Trigonal LiFe6Si2Ge2 from first principles

LiFe6Si2Ge2 was built from LiFe6Ge4 (R-3m) by replacing 50% of the Ge by Si in an ordered pattern.

PBEsol: plane-wave DFT (GPAW), gave the structure
PET-OMat-S: machine-learned potential, relaxed for itself
LAK: meta-GGA DFT (VASP), at the PBEsol geometry

Computing times, on virtual CPUs of a shared server
Method | k-points | One run
PBEsol (GPAW) | 8×8×8 | 3.7 min on 8 CPUs
LAK (VASP) | 8×8×8 | not given
PET-OMat-S | n/a | under 1 s on 1 CPU
One run is the wall time to compute the 11-atom cell from scratch, at fixed geometry with those k-points, plus any analysis of its bands, orbitals and charges, which differs between methods.

The density of states is a broadened average over interpolated bands, and can be 20% or more from the value at the Fermi level itself. The spins were started parallel, and another order may lie lower.

Formation energy (eV/atom): PBEsol gives −0.311, PET-OMat-S gives −0.235
Spin moment per atom (μB): PBEsol gives 0.82, LAK gives 1.28
Volume per atom (Å³): PBEsol gives 11.95, PET-OMat-S gives 12.32
Bulk modulus (GPa): PET-OMat-S gives 145
Density of states within 0.4 eV of E_F (states/eV per atom): PBEsol gives 0.73, LAK gives 0.37

It has no band gap in PBEsol, and the states at the Fermi level are mainly Fe d.

At 0 K, PET-OMat-S finds no imaginary vibration in a supercell of 44 atoms. Its PBEsol energy of mixing from LiFe6Ge4 and LiFe6Si4 in the R-3m structure is +8 meV/atom.

The crystal is trigonal (R3m). Its primitive cell in extended XYZ format, in Å:
11
Lattice="-2.4526 4.2481 0 -4.9052 0 0 2.4526 -1.416 6.3071" pbc="T T T"
Li -4.905 2.832 6.268
Fe -1.261 2.104 1.969
Fe -1.246 0.719 4.362
Fe -2.453 2.81 4.362
Fe -3.66 0.719 4.362
Fe -2.453 0.04 1.969
Fe -3.644 2.104 1.969
Si -4.905 2.832 3.86
Si 0 0 6.288
Ge -4.905 2.832 0.037
Ge 0 0 2.396